Relaxed structures: In2PAs

In In2PAs, one As atom in 8 (site 1 of 2) was replaced by Ge, Se or Sb. All runs used one cell of 32 atoms, in which the atoms and the lattice relaxed.

In2PAs (R3), relaxed in r2SCAN (VASP):
{"group": "R3", "cell": {"a": 10.393, "c": 12.717}, "sites": [["As", "3a", 0, 0, 0.8651], ["As", "9b", 0.0196, 0.7586, 0.6188], ["In", "3a", 0, 0, 0.3456], ["In", "3a", 0, 0, 0.6603], ["In", "9b", 0.045, 0.779, 0.1124], ["In", "9b", 0.0972, 0.3899, 0.5504], ["P", "3a", 0, 0, 0.146], ["P", "9b", 0.0962, 0.4064, 0.046]]}

In2PAs (R3), relaxed in PBEsol (VASP):
{"group": "R3", "cell": {"a": 10.317, "c": 12.635}, "sites": [["As", "3a", 0, 0, 0.8702], ["As", "9b", 0.015, 0.7562, 0.6196], ["In", "3a", 0, 0, 0.345], ["In", "3a", 0, 0, 0.6635], ["In", "9b", 0.0472, 0.7807, 0.1112], ["In", "9b", 0.0977, 0.3882, 0.5504], ["P", "3a", 0, 0, 0.1441], ["P", "9b", 0.094, 0.4086, 0.0446]]}

In2PAs (R3), relaxed in SG4 (VASP):
{"group": "R3", "cell": {"a": 10.282, "c": 12.595}, "sites": [["As", "3a", 0, 0, 0.8728], ["As", "9b", 0.0129, 0.7553, 0.6197], ["In", "3a", 0, 0, 0.3453], ["In", "3a", 0, 0, 0.6651], ["In", "9b", 0.0476, 0.7813, 0.1106], ["In", "9b", 0.0977, 0.3874, 0.5501], ["P", "3a", 0, 0, 0.1438], ["P", "9b", 0.0932, 0.4093, 0.0439]]}

Ge substituting for As (site 1 of 2) in In2PAs (R3), 1 in 8, relaxed in r2SCAN (VASP):
{"group": "R3", "cell": {"a": 10.415, "c": 25.278}, "sites": [["As", "3a", 0, 0, 0.0671], ["As", "9b", 0.0189, 0.26, 0.69], ["As", "9b", 0.0218, 0.2609, 0.1907], ["Ge", "3a", 0, 0, 0.5632], ["In", "3a", 0, 0, 0.1704], ["In", "3a", 0, 0, 0.3296], ["In", "3a", 0, 0, 0.6682], ["In", "3a", 0, 0, 0.8259], ["In", "9b", 0.0457, 0.2666, 0.9432], ["In", "9b", 0.0477, 0.2689, 0.4442], ["In", "9b", 0.0973, 0.7077, 0.7242], ["In", "9b", 0.0982, 0.7035, 0.2257], ["P", "3a", 0, 0, 0.4316], ["P", "3a", 0, 0, 0.9269], ["P", "9b", 0.0949, 0.6863, 0.477], ["P", "9b", 0.0983, 0.6903, 0.9773]]}

Ge substituting for As (site 1 of 2) in In2PAs (R3), 1 in 8, relaxed in PBEsol (VASP):
{"group": "R3", "cell": {"a": 10.347, "c": 25.049}, "sites": [["As", "3a", 0, 0, 0.0644], ["As", "9b", 0.0134, 0.2564, 0.6891], ["As", "9b", 0.0181, 0.2591, 0.1904], ["Ge", "3a", 0, 0, 0.5566], ["In", "3a", 0, 0, 0.1689], ["In", "3a", 0, 0, 0.3314], ["In", "3a", 0, 0, 0.6641], ["In", "3a", 0, 0, 0.8262], ["In", "9b", 0.0484, 0.2672, 0.9438], ["In", "9b", 0.0517, 0.2714, 0.4447], ["In", "9b", 0.0983, 0.7053, 0.2262], ["In", "9b", 0.0991, 0.7114, 0.7242], ["P", "3a", 0, 0, 0.4354], ["P", "3a", 0, 0, 0.9282], ["P", "9b", 0.0921, 0.6804, 0.478], ["P", "9b", 0.0965, 0.686, 0.9785]]}

Ge substituting for As (site 1 of 2) in In2PAs (R3), 1 in 8, relaxed in SG4 (VASP):
{"group": "R3", "cell": {"a": 10.315, "c": 24.941}, "sites": [["As", "3a", 0, 0, 0.0631], ["As", "9b", 0.0113, 0.2549, 0.6887], ["As", "9b", 0.0168, 0.2584, 0.1902], ["Ge", "3a", 0, 0, 0.5536], ["In", "3a", 0, 0, 0.1682], ["In", "3a", 0, 0, 0.3317], ["In", "3a", 0, 0, 0.6625], ["In", "3a", 0, 0, 0.826], ["In", "9b", 0.0489, 0.267, 0.9439], ["In", "9b", 0.0531, 0.2722, 0.4449], ["In", "9b", 0.0983, 0.7057, 0.2267], ["In", "9b", 0.0996, 0.7127, 0.7244], ["P", "3a", 0, 0, 0.4367], ["P", "3a", 0, 0, 0.9284], ["P", "9b", 0.0909, 0.6782, 0.4786], ["P", "9b", 0.096, 0.6848, 0.9791]]}

Se substituting for As (site 1 of 2) in In2PAs (R3), 1 in 8, relaxed in r2SCAN (VASP):
{"group": "R3", "cell": {"a": 10.425, "c": 25.499}, "sites": [["As", "3a", 0, 0, 0.0681], ["As", "9b", 0.0182, 0.2614, 0.1902], ["As", "9b", 0.0217, 0.2621, 0.6902], ["In", "3a", 0, 0, 0.1703], ["In", "3a", 0, 0, 0.3267], ["In", "3a", 0, 0, 0.6737], ["In", "3a", 0, 0, 0.8273], ["In", "9b", 0.0432, 0.2646, 0.4428], ["In", "9b", 0.044, 0.2647, 0.9436], ["In", "9b", 0.089, 0.7105, 0.2242], ["In", "9b", 0.0974, 0.7057, 0.7253], ["P", "3a", 0, 0, 0.4266], ["P", "3a", 0, 0, 0.927], ["P", "9b", 0.0969, 0.691, 0.9776], ["P", "9b", 0.0979, 0.692, 0.4765], ["Se", "3a", 0, 0, 0.5688]]}

Se substituting for As (site 1 of 2) in In2PAs (R3), 1 in 8, relaxed in PBEsol (VASP):
{"group": "R3", "cell": {"a": 10.346, "c": 25.337}, "sites": [["As", "3a", 0, 0, 0.065], ["As", "9b", 0.0095, 0.257, 0.1893], ["As", "9b", 0.0174, 0.2604, 0.6898], ["In", "3a", 0, 0, 0.1683], ["In", "3a", 0, 0, 0.3272], ["In", "3a", 0, 0, 0.6723], ["In", "3a", 0, 0, 0.8283], ["In", "9b", 0.0453, 0.2654, 0.4432], ["In", "9b", 0.0488, 0.2663, 0.9445], ["In", "9b", 0.0928, 0.7162, 0.2237], ["In", "9b", 0.0974, 0.7077, 0.7255], ["P", "3a", 0, 0, 0.4277], ["P", "3a", 0, 0, 0.9286], ["P", "9b", 0.0933, 0.6838, 0.9784], ["P", "9b", 0.0958, 0.6879, 0.4775], ["Se", "3a", 0, 0, 0.5666]]}

Se substituting for As (site 1 of 2) in In2PAs (R3), 1 in 8, relaxed in SG4 (VASP):
{"group": "R3", "cell": {"a": 10.309, "c": 25.258}, "sites": [["As", "3a", 0, 0, 0.0634], ["As", "9b", 0.0055, 0.2549, 0.1891], ["As", "9b", 0.0167, 0.2603, 0.6897], ["In", "3a", 0, 0, 0.1673], ["In", "3a", 0, 0, 0.3271], ["In", "3a", 0, 0, 0.6721], ["In", "3a", 0, 0, 0.8281], ["In", "9b", 0.0448, 0.265, 0.4433], ["In", "9b", 0.0505, 0.2665, 0.945], ["In", "9b", 0.0942, 0.7187, 0.2235], ["In", "9b", 0.0964, 0.7073, 0.7258], ["P", "3a", 0, 0, 0.4279], ["P", "3a", 0, 0, 0.9288], ["P", "9b", 0.0917, 0.6808, 0.9787], ["P", "9b", 0.0954, 0.6875, 0.4779], ["Se", "3a", 0, 0, 0.566]]}

Sb substituting for As (site 1 of 2) in In2PAs (R3), 1 in 8, relaxed in r2SCAN (VASP):
{"group": "R3", "cell": {"a": 10.443, "c": 25.527}, "sites": [["As", "3a", 0, 0, 0.0666], ["As", "9b", 0.0177, 0.2606, 0.6913], ["As", "9b", 0.0192, 0.2592, 0.1907], ["In", "3a", 0, 0, 0.1686], ["In", "3a", 0, 0, 0.3281], ["In", "3a", 0, 0, 0.674], ["In", "3a", 0, 0, 0.8266], ["In", "9b", 0.0419, 0.2656, 0.9439], ["In", "9b", 0.0446, 0.2655, 0.4447], ["In", "9b", 0.0848, 0.7082, 0.2242], ["In", "9b", 0.0988, 0.7091, 0.7241], ["P", "3a", 0, 0, 0.4277], ["P", "3a", 0, 0, 0.9264], ["P", "9b", 0.0972, 0.6888, 0.4757], ["P", "9b", 0.1003, 0.6944, 0.9774], ["Sb", "3a", 0, 0, 0.5658]]}

Sb substituting for As (site 1 of 2) in In2PAs (R3), 1 in 8, relaxed in PBEsol (VASP):
{"group": "R3", "cell": {"a": 10.368, "c": 25.342}, "sites": [["As", "3a", 0, 0, 0.9362], ["As", "9b", 0.0877, 0.4087, 0.9758], ["As", "9b", 0.0912, 0.4095, 0.4763], ["In", "3a", 0, 0, 0.1733], ["In", "3a", 0, 0, 0.3273], ["In", "3a", 0, 0, 0.6714], ["In", "3a", 0, 0, 0.8331], ["In", "9b", 0.0414, 0.6231, 0.109], ["In", "9b", 0.0454, 0.7665, 0.9426], ["In", "9b", 0.1112, 0.4009, 0.7224], ["In", "9b", 0.114, 0.4008, 0.2213], ["P", "3a", 0, 0, 0.0728], ["P", "3a", 0, 0, 0.571], ["P", "9b", 0.0181, 0.7621, 0.1903], ["P", "9b", 0.0242, 0.7652, 0.6884], ["Sb", "3a", 0, 0, 0.4366]]}

Sb substituting for As (site 1 of 2) in In2PAs (R3), 1 in 8, relaxed in SG4 (VASP):
{"group": "R3", "cell": {"a": 10.331, "c": 25.268}, "sites": [["As", "3a", 0, 0, 0.0625], ["As", "9b", 0.0096, 0.2567, 0.6907], ["As", "9b", 0.0131, 0.256, 0.1903], ["In", "3a", 0, 0, 0.1661], ["In", "3a", 0, 0, 0.3284], ["In", "3a", 0, 0, 0.6721], ["In", "3a", 0, 0, 0.8265], ["In", "9b", 0.0435, 0.2653, 0.9446], ["In", "9b", 0.0466, 0.2655, 0.4457], ["In", "9b", 0.0846, 0.7109, 0.2245], ["In", "9b", 0.1001, 0.7133, 0.7241], ["P", "3a", 0, 0, 0.429], ["P", "3a", 0, 0, 0.9273], ["P", "9b", 0.0947, 0.6835, 0.4766], ["P", "9b", 0.098, 0.6899, 0.9786], ["Sb", "3a", 0, 0, 0.5622]]}
